Relaxed structures: Nb3TiC2Ge2

Films of Nb3TiC2Ge2 with (11-20) faces were cut to different thicknesses. Each has the bulk's composition, and bare surfaces. The in-plane lattice was held at the bulk's, and all atoms relaxed.

The (11-20) surface of Nb3TiC2Ge2 (P3m1), 4.7 Å film, relaxed in r2SCAN:
24
Lattice="12.7142 0 0 0 5.5419 0 0 0 16.1595" pbc="T T F"
Ge 8.4 2.422 6.278
Nb 10.484 0.833 6.545
Nb 6.301 0.857 6.535
Nb 4.232 2.844 6.595
Ti 12.512 2.824 6.581
C 5.28 4.603 6.561
C 11.533 4.609 6.609
Ge 1.992 1.326 6.679
Ge 8.399 0.212 8.08
C 5.293 1.825 8.08
C 11.525 1.836 8.08
Ge 1.971 3.646 8.08
Nb 6.617 3.665 8.08
Nb 10.215 3.694 8.08
Ti 0.036 5.496 8.08
Nb 3.977 5.493 8.08
Ge 1.992 1.326 9.48
Nb 10.484 0.833 9.615
Nb 6.301 0.857 9.624
Nb 4.232 2.844 9.564
Ti 12.512 2.824 9.579
C 5.28 4.603 9.599
C 11.533 4.609 9.55
Ge 8.4 2.422 9.882

The (11-20) surface of Nb3TiC2Ge2 (P3m1), 4.7 Å film, relaxed in PBEsol:
24
Lattice="12.7631 0 0 0 5.4725 0 0 0 16.1595" pbc="T T F"
Ge 8.433 2.423 6.326
Nb 6.342 0.845 6.552
Nb 10.516 0.828 6.561
Nb 4.225 2.813 6.624
Ti 12.575 2.792 6.599
C 5.311 4.538 6.564
C 11.567 4.547 6.61
Ge 1.997 1.262 6.713
Ge 8.433 0.19 8.08
C 5.319 1.808 8.08
C 11.573 1.82 8.08
Ge 1.974 3.627 8.08
Nb 6.625 3.616 8.08
Nb 10.272 3.632 8.08
Ti 0.002 5.445 8.08
Nb 4.024 5.438 8.08
Ge 1.997 1.262 9.447
Nb 4.225 2.813 9.536
C 11.567 4.547 9.55
Nb 6.342 0.845 9.608
Nb 10.516 0.828 9.598
Ti 12.575 2.792 9.561
C 5.311 4.538 9.595
Ge 8.433 2.423 9.834

The (11-20) surface of Nb3TiC2Ge2 (P3m1), 6.3 Å film, relaxed in r2SCAN:
32
Lattice="12.7142 0 0 0 5.5419 0 0 0 17.7393" pbc="T T F"
Ge 8.392 2.426 6.369
Nb 6.257 0.861 6.536
Ge 2.002 1.3 6.468
Nb 4.149 2.832 6.535
C 5.209 4.613 6.523
Nb 10.506 0.826 6.563
Ti 12.618 2.851 6.575
C 11.602 4.633 6.61
Ge 8.393 0.09 7.927
Ge 2.005 3.63 7.917
Nb 10.34 3.671 8.042
Ti 0.06 0.008 8.07
C 5.207 1.849 8.099
C 11.594 1.833 8.084
Nb 6.463 3.681 8.057
Nb 3.966 5.537 8.06
C 5.207 4.62 9.64
Nb 6.463 0.91 9.682
Nb 10.34 0.9 9.697
Ti 0.06 2.779 9.669
Nb 3.966 2.766 9.679
C 11.594 4.604 9.656
Ge 2.005 0.859 9.822
Ge 8.393 2.861 9.812
C 11.602 1.862 11.13
Nb 4.149 0.061 11.205
Ti 12.618 0.08 11.164
C 5.209 1.842 11.217
Nb 6.257 3.632 11.203
Nb 10.506 3.597 11.177
Ge 2.002 4.071 11.272
Ge 8.392 5.197 11.37

The (11-20) surface of Nb3TiC2Ge2 (P3m1), 6.3 Å film, relaxed in PBEsol:
32
Lattice="12.7631 0 0 0 5.4725 0 0 0 17.7393" pbc="T T F"
Ge 8.424 2.439 6.433
C 5.232 4.554 6.538
Nb 10.531 0.815 6.596
Nb 6.3 0.851 6.56
Ge 2.005 1.235 6.571
Nb 4.146 2.795 6.569
Ti 12.681 2.82 6.608
C 11.647 4.575 6.612
Ge 8.423 0.063 7.945
Ge 2.011 3.621 7.94
Ti 0.034 0.007 8.09
C 5.234 1.822 8.1
C 11.637 1.812 8.089
Nb 6.473 3.631 8.069
Nb 10.397 3.625 8.058
Nb 4.006 5.467 8.077
Ti 0.034 2.744 9.649
C 5.234 4.558 9.639
Nb 6.473 0.895 9.67
Nb 10.397 0.888 9.681
Nb 4.006 2.731 9.662
C 11.637 4.549 9.651
Ge 2.011 0.884 9.799
Ge 8.423 2.8 9.794
Ti 12.681 0.083 11.131
C 11.647 1.839 11.127
Nb 10.531 3.551 11.144
Nb 4.146 0.059 11.17
C 5.232 1.818 11.201
Nb 6.3 3.587 11.179
Ge 2.005 3.972 11.169
Ge 8.424 5.175 11.306

The (11-20) surface of Nb3TiC2Ge2 (P3m1), 7.9 Å film, relaxed in r2SCAN:
40
Lattice="12.7142 0 0 0 5.5419 0 0 0 19.3191" pbc="T T F"
Ge 8.392 2.434 6.328
Ge 2.008 1.299 6.434
Nb 6.276 0.851 6.518
Nb 4.137 2.84 6.515
C 5.197 4.624 6.529
Nb 10.509 0.837 6.573
Ti 12.618 2.851 6.57
C 11.608 4.634 6.614
Ge 8.383 0.081 7.919
Ge 2.008 3.613 7.928
C 5.205 1.839 8.049
Nb 6.48 3.678 8.033
Nb 10.321 3.684 8.028
Nb 3.933 5.536 8.041
Ti 0.096 0.01 8.051
C 11.604 1.844 8.072
Nb 6.348 0.905 9.66
Nb 10.43 0.89 9.66
Ge 1.995 0.993 9.66
Ge 8.393 2.732 9.66
Nb 4.066 2.771 9.66
Ti 12.668 2.776 9.66
C 5.199 4.616 9.66
C 11.614 4.607 9.66
C 11.604 1.844 11.247
Ti 0.096 0.01 11.269
C 5.205 1.839 11.27
Nb 6.48 3.678 11.286
Nb 10.321 3.684 11.291
Nb 3.933 5.536 11.278
Ge 8.383 0.081 11.4
Ge 2.008 3.613 11.391
Nb 10.509 0.837 12.747
Ti 12.618 2.851 12.749
C 11.608 4.634 12.705
Nb 6.276 0.851 12.801
Nb 4.137 2.84 12.804
C 5.197 4.624 12.79
Ge 2.008 1.299 12.885
Ge 8.392 2.434 12.992

The (11-20) surface of Nb3TiC2Ge2 (P3m1), 7.9 Å film, relaxed in PBEsol:
40
Lattice="12.7631 0 0 0 5.4725 0 0 0 19.3191" pbc="T T F"
Ge 8.426 2.445 6.396
C 5.225 4.558 6.55
Nb 6.322 0.836 6.558
Nb 10.537 0.829 6.602
Ge 2.003 1.22 6.603
Nb 4.13 2.807 6.585
Ti 12.679 2.821 6.621
C 11.648 4.575 6.628
Ge 8.422 0.064 7.936
Ge 2.006 3.615 7.982
Ti 0.051 0.011 8.085
C 5.241 1.817 8.07
C 11.638 1.822 8.086
Nb 6.501 3.634 8.059
Nb 10.373 3.632 8.052
Nb 3.988 5.46 8.079
Nb 6.388 0.898 9.66
Nb 10.467 0.882 9.66
Ge 1.991 0.993 9.66
Nb 4.088 2.738 9.66
Ge 8.433 2.69 9.66
Ti 12.703 2.745 9.66
C 11.637 4.547 9.66
C 5.245 4.55 9.66
Ti 0.051 0.011 11.234
C 5.241 1.817 11.25
C 11.638 1.822 11.233
Nb 3.988 5.46 11.24
Ge 2.006 3.615 11.337
Nb 6.501 3.634 11.26
Nb 10.373 3.632 11.267
Ge 8.422 0.064 11.383
Nb 10.537 0.829 12.717
Ge 2.003 1.22 12.716
Nb 4.13 2.807 12.734
Ti 12.679 2.821 12.698
C 11.648 4.575 12.691
Nb 6.322 0.836 12.761
C 5.225 4.558 12.77
Ge 8.426 2.445 12.923
